Relaxed structures: SnGe

One point defect at a time was put into SnGe: Ge vacancy (next to 1 Ge and 3 Sn); Sn vacancy (next to 4 Ge). The perfect cell has 32 atoms. Its lattice was held, and the atoms relaxed.

A neutral Ge vacancy (next to 1 Ge and 3 Sn) in SnGe (P-3m1), 32-atom cell, relaxed in r2SCAN (VASP):
{"group": "P3m1", "cell": {"a": 8.65, "c": 14.202}, "sites": [["Ge", "1a", 0, 0, 0.5459], ["Ge", "1b", "1/3", "2/3", 0.8365], ["Ge", "1c", "2/3", "1/3", 0.1649], ["Ge", "3d", 0.1666, 0.3333, 0.1683], ["Ge", "3d", 0.3293, 0.1647, 0.8343], ["Ge", "3d", 0.5002, 0.0003, 0.4174], ["Ge", "3d", 0.502, 0.004, 0.5897], ["Sn", "1a", 0, 0, 0.1025], ["Sn", "1a", 0, 0, 0.902], ["Sn", "1b", "1/3", "2/3", 0.6477], ["Sn", "1c", "2/3", "1/3", 0.3536], ["Sn", "3d", 0.1613, 0.3226, 0.3588], ["Sn", "3d", 0.3168, 0.1584, 0.6429], ["Sn", "3d", 0.5002, 0.0004, 0.1016], ["Sn", "3d", 0.5005, 0.001, 0.8983]]}

A neutral Ge vacancy (next to 1 Ge and 3 Sn) in SnGe (P-3m1), 32-atom cell, relaxed in PBEsol (VASP):
{"group": "P3m1", "cell": {"a": 8.629, "c": 14.15}, "sites": [["Ge", "1a", 0, 0, 0.5311], ["Ge", "1b", "1/3", "2/3", 0.8366], ["Ge", "1c", "2/3", "1/3", 0.167], ["Ge", "3d", 0.0036, 0.5018, 0.4159], ["Ge", "3d", 0.1657, 0.3314, 0.1704], ["Ge", "3d", 0.3291, 0.1646, 0.8334], ["Ge", "3d", 0.5024, 0.0048, 0.5888], ["Sn", "1a", 0, 0, 0.1021], ["Sn", "1a", 0, 0, 0.9021], ["Sn", "1b", "1/3", "2/3", 0.6472], ["Sn", "1c", "2/3", "1/3", 0.3565], ["Sn", "3d", 0.1539, 0.3077, 0.3624], ["Sn", "3d", 0.3122, 0.1561, 0.641], ["Sn", "3d", 0.5002, 0.0003, 0.1035], ["Sn", "3d", 0.5005, 0.001, 0.8992]]}

A neutral Sn vacancy (next to 4 Ge) in SnGe (P-3m1), 32-atom cell, relaxed in r2SCAN (VASP):
{"group": "P3m1", "cell": {"a": 8.65, "c": 14.202}, "sites": [["Ge", "1a", 0, 0, 0.1971], ["Ge", "1b", "1/3", "2/3", 0.413], ["Ge", "1b", "1/3", "2/3", 0.5862], ["Ge", "1c", "2/3", "1/3", 0.8403], ["Ge", "3d", 0.1659, 0.3318, 0.8372], ["Ge", "3d", 0.329, 0.1645, 0.4076], ["Ge", "3d", 0.3322, 0.1661, 0.5804], ["Ge", "3d", 0.5011, 0.0022, 0.159], ["Sn", "1b", "1/3", "2/3", 0.0994], ["Sn", "1b", "1/3", "2/3", 0.8988], ["Sn", "1c", "2/3", "1/3", 0.6486], ["Sn", "3d", 0.0029, 0.5014, 0.3467], ["Sn", "3d", 0.166, 0.3319, 0.6482], ["Sn", "3d", 0.3173, 0.1587, 0.1063], ["Sn", "3d", 0.3312, 0.1656, 0.9033]]}

A neutral Sn vacancy (next to 4 Ge) in SnGe (P-3m1), 32-atom cell, relaxed in PBEsol (VASP):
{"group": "P3m1", "cell": {"a": 8.629, "c": 14.15}, "sites": [["Ge", "1a", 0, 0, 0.2111], ["Ge", "1b", "1/3", "2/3", 0.4122], ["Ge", "1b", "1/3", "2/3", 0.5863], ["Ge", "1c", "2/3", "1/3", 0.8388], ["Ge", "3d", 0.1654, 0.3309, 0.8373], ["Ge", "3d", 0.3067, 0.1533, 0.4007], ["Ge", "3d", 0.33, 0.165, 0.5758], ["Ge", "3d", 0.5008, 0.0016, 0.1608], ["Sn", "1b", "1/3", "2/3", 0.0997], ["Sn", "1b", "1/3", "2/3", 0.899], ["Sn", "1c", "2/3", "1/3", 0.6439], ["Sn", "3d", 0.1651, 0.3302, 0.6477], ["Sn", "3d", 0.3139, 0.157, 0.1095], ["Sn", "3d", 0.3312, 0.1656, 0.9052], ["Sn", "3d", 0.5003, 0.0007, 0.3492]]}
